Relaxed structures: TiO2

A uniaxial stress strained TiO2 along [010]. Positive strain is tensile. The atoms and the rest of the lattice relaxed, so that the only stress is the imposed one.

TiO2 (Pbcn), relaxed in PBEsol+U (VASP):
{"group": "Pbcn", "cell": {"a": 4.566, "b": 5.529, "c": 4.97}, "sites": [["O", "8d", 0.2279, 0.1169, 0.0817], ["Ti", "4c", 0, 0.1642, 0.75]]}

TiO2 (Pbcn), relaxed in mBEEF (VASP):
{"group": "Pbcn", "cell": {"a": 4.541, "b": 5.517, "c": 4.892}, "sites": [["O", "8d", 0.2291, 0.1192, 0.0811], ["Ti", "4c", 0, 0.1766, 0.75]]}

TiO2 (Pbcn), -1.2% uniaxial strain along [010], relaxed in r2SCAN (our DFT code):
{"group": "Pbcn", "cell": {"a": 4.568, "b": 5.447, "c": 4.904}, "sites": [["O", "8d", 0.228, 0.1178, 0.0803], ["Ti", "4c", 0, 0.1761, 0.75]]}

TiO2 (Pbcn), -1.2% uniaxial strain along [010], relaxed in PBEsol (our DFT code):
{"group": "Pbcn", "cell": {"a": 4.562, "b": 5.429, "c": 4.89}, "sites": [["O", "8d", 0.2275, 0.1179, 0.0806], ["Ti", "4c", 0, 0.1756, 0.75]]}

TiO2 (Pbcn), -1.2% uniaxial strain along [010], relaxed in PBEsol+U (VASP):
{"group": "Pbcn", "cell": {"a": 4.594, "b": 5.463, "c": 4.978}, "sites": [["O", "8d", 0.227, 0.1166, 0.081], ["Ti", "4c", 0, 0.1653, 0.75]]}

TiO2 (Pbcn), -1.2% uniaxial strain along [010], relaxed in mBEEF (VASP):
{"group": "Pbcn", "cell": {"a": 4.565, "b": 5.45, "c": 4.901}, "sites": [["O", "8d", 0.2281, 0.1186, 0.0806], ["Ti", "4c", 0, 0.1781, 0.75]]}

TiO2 (Pbcn), +1.2% uniaxial strain along [010], relaxed in r2SCAN (our DFT code):
{"group": "Pbcn", "cell": {"a": 4.524, "b": 5.58, "c": 4.883}, "sites": [["O", "8d", 0.2297, 0.1186, 0.0813], ["Ti", "4c", 0, 0.1757, 0.75]]}

TiO2 (Pbcn), +1.2% uniaxial strain along [010], relaxed in PBEsol (our DFT code):
{"group": "Pbcn", "cell": {"a": 4.515, "b": 5.561, "c": 4.867}, "sites": [["O", "8d", 0.2293, 0.1185, 0.0817], ["Ti", "4c", 0, 0.175, 0.75]]}

TiO2 (Pbcn), +1.2% uniaxial strain along [010], relaxed in PBEsol+U (VASP):
{"group": "Pbcn", "cell": {"a": 4.538, "b": 5.596, "c": 4.96}, "sites": [["O", "8d", 0.2287, 0.1173, 0.0824], ["Ti", "4c", 0, 0.1634, 0.75]]}

TiO2 (Pbcn), +1.2% uniaxial strain along [010], relaxed in mBEEF (VASP):
{"group": "Pbcn", "cell": {"a": 4.521, "b": 5.582, "c": 4.882}, "sites": [["O", "8d", 0.2299, 0.1198, 0.0816], ["Ti", "4c", 0, 0.1761, 0.75]]}

TiO2 (Pbcn), +2.4% uniaxial strain along [010], relaxed in r2SCAN (our DFT code):
{"group": "Pbcn", "cell": {"a": 4.504, "b": 5.646, "c": 4.871}, "sites": [["O", "8d", 0.2306, 0.1189, 0.0817], ["Ti", "4c", 0, 0.176, 0.75]]}

TiO2 (Pbcn), +2.4% uniaxial strain along [010], relaxed in PBEsol (our DFT code):
{"group": "Pbcn", "cell": {"a": 4.495, "b": 5.627, "c": 4.855}, "sites": [["O", "8d", 0.2302, 0.1188, 0.0821], ["Ti", "4c", 0, 0.1752, 0.75]]}

TiO2 (Pbcn), +2.4% uniaxial strain along [010], relaxed in PBEsol+U (VASP):
{"group": "Pbcn", "cell": {"a": 4.512, "b": 5.662, "c": 4.949}, "sites": [["O", "8d", 0.2295, 0.1175, 0.083], ["Ti", "4c", 0, 0.1628, 0.75]]}

TiO2 (Pbcn), +2.4% uniaxial strain along [010], relaxed in mBEEF (VASP):
{"group": "Pbcn", "cell": {"a": 4.498, "b": 5.648, "c": 4.874}, "sites": [["O", "8d", 0.2308, 0.1205, 0.0821], ["Ti", "4c", 0, 0.1748, 0.75]]}

TiO2 (Pbcn), +2.4% uniaxial strain along [010], relaxed in r2SCAN+D3(BJ)-ATM (our DFT code):
{"group": "Pbcn", "cell": {"a": 4.495, "b": 5.632, "c": 4.863}, "sites": [["O", "8d", 0.2308, 0.1184, 0.0817], ["Ti", "4c", 0, 0.1756, 0.75]]}

TiO2 (Pbcn), +2.4% uniaxial strain along [010], other dimensions held, relaxed in r2SCAN (our DFT code):
{"group": "Pbcn", "cell": {"a": 4.546, "b": 5.646, "c": 4.894}, "sites": [["O", "8d", 0.2296, 0.12, 0.0815], ["Ti", "4c", 0, 0.177, 0.75]]}

TiO2 (Pbcn), +2.4% uniaxial strain along [010], other dimensions held, relaxed in PBEsol (our DFT code):
{"group": "Pbcn", "cell": {"a": 4.538, "b": 5.627, "c": 4.879}, "sites": [["O", "8d", 0.2291, 0.12, 0.082], ["Ti", "4c", 0, 0.1762, 0.75]]}

TiO2 (Pbcn), +2.4% uniaxial strain along [010], other dimensions held, relaxed in PBEsol+U (VASP):
{"group": "Pbcn", "cell": {"a": 4.565, "b": 5.662, "c": 4.969}, "sites": [["O", "8d", 0.2278, 0.1187, 0.083], ["Ti", "4c", 0, 0.1635, 0.75]]}

TiO2 (Pbcn), +2.4% uniaxial strain along [010], other dimensions held, relaxed in mBEEF (VASP):
{"group": "Pbcn", "cell": {"a": 4.542, "b": 5.648, "c": 4.892}, "sites": [["O", "8d", 0.2298, 0.1216, 0.0821], ["Ti", "4c", 0, 0.1756, 0.75]]}
